Relaxed structures: PrN2

In PrN2 at 6 GPa, every Pr atom was replaced by Zr or Ce. Each began in the structure of PrN2, and the atoms and the lattice relaxed at 6 GPa within its symmetry.

PrN2 (Fm-3m), at 6 GPa, relaxed in PBEsol (VASP):
{"group": "Fm-3m", "cell": {"a": 5.637}, "sites": [["N", "8c", 0.25, 0.25, 0.25], ["Pr", "4a", 0, 0, 0]]}

PrN2 (Fm-3m), at 6 GPa, relaxed in PBE (Quantum ESPRESSO):
{"group": "Fm-3m", "cell": {"a": 5.715}, "sites": [["N", "8c", 0.25, 0.25, 0.25], ["Pr", "4a", 0, 0, 0]]}

ZrN2 (Fm-3m), at 6 GPa, relaxed in PBEsol (VASP):
{"group": "Fm-3m", "cell": {"a": 5.128}, "sites": [["N", "8c", 0.25, 0.25, 0.25], ["Zr", "4a", 0, 0, 0]]}

ZrN2 (Fm-3m), at 6 GPa, relaxed in PBE (Quantum ESPRESSO):
{"group": "Fm-3m", "cell": {"a": 5.178}, "sites": [["N", "8c", 0.25, 0.25, 0.25], ["Zr", "4a", 0, 0, 0]]}

CeN2 (Fm-3m), at 6 GPa, relaxed in PBEsol (VASP):
{"group": "Fm-3m", "cell": {"a": 5.391}, "sites": [["Ce", "4a", 0, 0, 0], ["N", "8c", 0.25, 0.25, 0.25]]}
